Relaxed structures: ZnAs2

In ZnAs2, one Zn atom in 8 (site 2 of 2) was replaced by Sb, Pt or Pb. All runs used one cell of 24 atoms, in which the atoms and the lattice relaxed.

Sb substituting for Zn (site 2 of 2) in ZnAs2 (P21/c), 1 in 8, relaxed in r2SCAN (VASP):
24
Lattice="-0.2003 7.7492 0.059 -1.9391 0.1045 7.8808 9.5133 -0.2413 -0.2302" pbc="T T T"
As 7.223 3.489 0.199
As 6.93 7.545 0.346
As 8.718 1.623 0.613
Zn 8.453 5.587 0.585
As 2.846 7.412 1.7
As 5.455 2.978 1.784
Zn 5.386 0.517 1.979
Sb 3.192 4.781 2.193
Zn -0.189 1.902 3.169
As -0.427 6.029 3.158
As 1.374 0.03 3.526
As 0.963 4.077 3.562
As 6.055 3.56 4.129
As 6.085 -0.123 4.298
As 7.604 1.754 4.617
Zn 7.319 5.619 4.611
As 2.134 4.45 5.702
Zn 2.149 6.914 5.689
Zn 4.278 3.018 5.85
As 4.355 0.497 5.943
Zn -0.95 2.003 7.086
As -1.194 5.854 7.062
As 0.314 7.752 7.189
As 0.414 4.08 7.524

Sb substituting for Zn (site 2 of 2) in ZnAs2 (P21/c), 1 in 8, relaxed in PBEsol (VASP):
24
Lattice="-0.1797 7.7234 0.073 -1.9417 0.1135 7.8492 9.4566 -0.2169 -0.247" pbc="T T T"
As 7.189 3.514 0.152
As 6.903 7.545 0.358
As 8.679 1.647 0.601
Zn 8.414 5.595 0.571
As 5.415 2.989 1.745
As 2.858 7.383 1.699
Zn 5.35 0.532 1.963
Sb 3.203 4.757 2.223
Zn -0.194 1.899 3.169
As -0.435 6.015 3.152
As 1.364 0.032 3.509
As 0.953 4.055 3.561
As 5.997 3.589 4.096
As 6.04 -0.093 4.266
As 7.559 1.788 4.596
Zn 7.269 5.626 4.586
As 2.129 4.448 5.696
Zn 2.163 6.894 5.674
Zn 4.235 3.04 5.795
As 4.307 0.541 5.905
As -1.191 5.837 7.041
Zn -0.938 2.008 7.071
As 0.332 7.734 7.15
As 0.42 4.066 7.525

Pt substituting for Zn (site 2 of 2) in ZnAs2 (P21/c), 1 in 8, relaxed in r2SCAN (VASP):
24
Lattice="-0.1337 7.725 -0.0293 -1.7334 0.0002 7.9213 9.0996 -0.1615 -0.0765" pbc="T T T"
As 6.842 -0.066 0.445
As 6.644 3.618 0.471
Zn 8.069 5.624 0.745
As 8.28 1.858 0.798
As 2.869 6.959 1.649
Pt 3.158 4.558 1.738
Zn 5.093 0.435 2.144
As 4.907 2.937 2.122
Zn 0.088 1.979 3.108
As -0.203 5.843 3.095
As 1.454 4.047 3.41
As 1.303 7.681 3.424
As 5.943 -0.058 4.44
As 5.814 3.599 4.35
As 7.449 1.842 4.736
Zn 7.159 5.632 4.684
As 2.252 4.484 5.672
Zn 2.134 6.949 5.667
As 4.261 0.508 6.135
Zn 4.171 2.999 6.108
As -1.073 5.717 7.01
Zn -0.81 1.987 7.109
As 0.366 7.63 7.309
As 0.62 3.999 7.417

Pt substituting for Zn (site 2 of 2) in ZnAs2 (P21/c), 1 in 8, relaxed in PBEsol (VASP):
24
Lattice="-0.1146 7.7013 -0.0206 -1.7123 0.0048 7.8133 9.1614 -0.1374 -0.0378" pbc="T T T"
As 6.866 -0.061 0.48
As 6.731 3.636 0.464
As 8.334 1.846 0.813
Zn 8.136 5.632 0.766
Pt 3.238 4.574 1.744
As 2.946 6.982 1.674
Zn 5.125 0.502 2.136
As 4.998 2.986 2.12
Zn 0.103 1.967 3.064
As -0.177 5.817 3.06
As 1.464 4.02 3.328
As 1.338 7.664 3.416
As 6.001 -0.039 4.387
As 5.893 3.616 4.354
As 7.524 1.849 4.716
Zn 7.227 5.638 4.664
As 2.29 4.463 5.612
Zn 2.201 6.92 5.616
Zn 4.209 2.996 6.039
As 4.298 0.522 6.065
As -1.022 5.723 6.925
Zn -0.778 1.969 7.024
As 0.45 7.627 7.227
As 0.617 3.976 7.364

Pb substituting for Zn (site 2 of 2) in ZnAs2 (P21/c), 1 in 8, relaxed in r2SCAN (VASP):
24
Lattice="-0.1881 7.7955 0.0046 -1.8908 0.046 7.8063 9.5494 -0.2261 -0.1609" pbc="T T T"
As 7.252 3.515 0.232
As 6.984 7.595 0.324
Zn 8.489 5.613 0.626
As 8.739 1.646 0.656
As 2.913 7.553 1.578
As 5.516 2.957 1.812
Zn 5.428 0.526 1.989
Pb 3.437 4.892 2.284
Zn -0.19 1.878 3.14
As -0.337 5.982 3.093
As 1.415 0.011 3.405
As 1.02 4 3.519
As 6.136 3.549 4.133
As 5.927 7.621 4.289
As 7.628 1.703 4.627
Zn 7.411 5.632 4.591
Zn 2.172 6.935 5.591
As 2.137 4.43 5.674
Zn 4.314 2.992 5.828
As 4.389 0.441 5.918
Zn -0.922 2.024 6.989
As -1.148 5.835 6.968
As 0.492 -0.001 7.076
As 0.442 4.057 7.458

Pb substituting for Zn (site 2 of 2) in ZnAs2 (P21/c), 1 in 8, relaxed in PBEsol (VASP):
24
Lattice="-0.1152 7.7387 -0.0108 -1.7976 0.0147 7.9739 9.3632 -0.1393 -0.095" pbc="T T T"
As 7.093 3.61 0.388
As 6.931 7.632 0.437
Zn 8.427 5.657 0.734
As 8.617 1.745 0.774
As 2.881 7.573 1.653
Pb 3.269 4.798 1.832
Zn 5.295 0.533 2.125
As 5.443 3.007 2.115
Zn -0.083 1.868 3.199
As -0.227 5.901 3.152
As 1.208 3.954 3.549
As 1.42 -0.016 3.644
As 6.019 -0.075 4.431
As 6.038 3.643 4.432
Zn 7.358 5.702 4.714
As 7.556 1.78 4.774
As 2.247 4.398 5.739
Zn 2.283 6.862 5.74
Zn 4.298 2.986 6.134
As 4.365 0.484 6.179
As -1.071 5.816 7.039
Zn -0.888 1.884 7.082
As 0.472 7.687 7.196
As 0.454 3.94 7.354
